Relaxed structures: Cu2HgSiTe4

In Cu2HgSiTe4, a fraction x of the Te atoms was replaced by S. Every composition used one cell of 8 atoms with 4 of these sites, and the atoms and the lattice relaxed.

Cu2HgSiTe4 (I-42m), relaxed in vdW-DF2 (VASP):
{"group": "I-42m", "cell": {"a": 6.46, "c": 12.257}, "sites": [["Cu", "4d", 0, 0.5, 0.25], ["Hg", "2a", 0, 0, 0], ["Si", "2b", 0, 0, 0.5], ["Te", "8i", 0.2259, 0.2259, 0.6352]]}

Cu2HgSiTe3S (Cm), relaxed in HSE06 (VASP):
{"group": "Cm", "cell": {"a": 8.459, "b": 8.524, "c": 7.072, "beta": 125.69}, "sites": [["Cu", "4b", 0.0026, 0.2775, 0.4803], ["Hg", "2a", 0.4887, 0.5, 0.9963], ["S", "2a", 0.3989, 0, 0.249], ["Si", "2a", 0.4934, 0, 0.0263], ["Te", "2a", 0.3632, 0.5, 0.2897], ["Te", "4b", 0.3753, 0.2242, 0.7391]]}

Cu2HgSiTe3S (Cm), relaxed in r2SCAN (VASP):
{"group": "Cm", "cell": {"a": 8.473, "b": 8.509, "c": 7.042, "beta": 125.93}, "sites": [["Cu", "4b", 0.0014, 0.2765, 0.4807], ["Hg", "2a", 0.4936, 0.5, 0.9977], ["S", "2a", 0.4029, 0, 0.2567], ["Si", "2a", 0.4927, 0, 0.0267], ["Te", "2a", 0.3652, 0.5, 0.2903], ["Te", "4b", 0.3714, 0.2247, 0.7336]]}

Cu2HgSiTe3S (Cm), relaxed in vdW-DF2 (VASP):
{"group": "Cm", "cell": {"a": 8.941, "b": 8.923, "c": 7.308, "beta": 126.47}, "sites": [["Cu", "4b", 0.0049, 0.278, 0.4816], ["Hg", "2a", 0.4817, 0.5, 0.9909], ["S", "2a", 0.4058, 0, 0.2538], ["Si", "2a", 0.4947, 0, 0.0312], ["Te", "2a", 0.3627, 0.5, 0.2939], ["Te", "4b", 0.3726, 0.221, 0.7335]]}

Cu2HgSiTe2S2 (Fmm2), relaxed in HSE06 (VASP):
{"group": "Fmm2", "cell": {"a": 8.267, "b": 8.374, "c": 11.036}, "sites": [["Cu", "8b", 0.25, 0.25, 0.2309], ["Hg", "4a", 0, 0, 0.9968], ["S", "8d", 0.2143, 0, 0.6353], ["Si", "4a", 0, 0, 0.5267], ["Te", "8c", 0, 0.2201, 0.3721]]}

Cu2HgSiTe2S2 (Fmm2), relaxed in PBEsol (VASP):
{"group": "Fmm2", "cell": {"a": 8.18, "b": 8.232, "c": 10.921}, "sites": [["Cu", "8b", 0.25, 0.25, 0.2294], ["Hg", "4a", 0, 0, 0.0055], ["S", "8d", 0.2173, 0, 0.6381], ["Si", "4a", 0, 0, 0.5243], ["Te", "8c", 0, 0.2239, 0.3676]]}

Cu2HgSiTe2S2 (Fmm2), relaxed in vdW-DF2 (VASP):
{"group": "Fmm2", "cell": {"a": 8.727, "b": 8.784, "c": 11.226}, "sites": [["Cu", "8b", 0.25, 0.25, 0.2669], ["Hg", "4a", 0, 0, 0.0081], ["S", "8c", 0, 0.2084, 0.3632], ["Si", "4a", 0, 0, 0.469], ["Te", "8d", 0.2155, 0, 0.6314]]}

Cu2HgSiTeS3 (Cm), relaxed in HSE06 (VASP):
{"group": "Cm", "cell": {"a": 8.045, "b": 7.953, "c": 6.628, "beta": 125.7}, "sites": [["Cu", "4b", 0.0158, 0.2766, 0.5191], ["Hg", "2a", 0.01, 0, 0.0039], ["S", "2a", 0.3977, 0, 0.2367], ["S", "4b", 0.3672, 0.2164, 0.7369], ["Si", "2a", 0.4724, 0, 0.9739], ["Te", "2a", 0.354, 0.5, 0.2736]]}

Cu2HgSiTeS3 (Cm), relaxed in PBEsol (VASP):
{"group": "Cm", "cell": {"a": 7.948, "b": 7.893, "c": 6.524, "beta": 125.7}, "sites": [["Cu", "4b", 0.0166, 0.277, 0.5204], ["Hg", "2a", 0.0084, 0, 0.9963], ["S", "2a", 0.4013, 0, 0.2493], ["S", "4b", 0.3627, 0.2186, 0.7289], ["Si", "2a", 0.4724, 0, 0.9756], ["Te", "2a", 0.3594, 0.5, 0.2802]]}

Cu2HgSiTeS3 (Cm), relaxed in vdW-DF2 (VASP):
{"group": "Cm", "cell": {"a": 8.404, "b": 8.426, "c": 6.754, "beta": 126.25}, "sites": [["Cu", "4b", 0.014, 0.2732, 0.5161], ["Hg", "2a", 0.0159, 0, 0.0118], ["S", "2a", 0.4081, 0, 0.2454], ["S", "4b", 0.3637, 0.2109, 0.733], ["Si", "2a", 0.4687, 0, 0.9678], ["Te", "2a", 0.352, 0.5, 0.2766]]}

Cu2HgSiS4 (I-42m), relaxed in vdW-DF2 (VASP):
{"group": "I-42m", "cell": {"a": 5.717, "c": 10.571}, "sites": [["Cu", "4d", 0, 0.5, 0.25], ["Hg", "2a", 0, 0, 0], ["S", "8i", 0.2118, 0.2118, 0.6298], ["Si", "2b", 0, 0, 0.5]]}
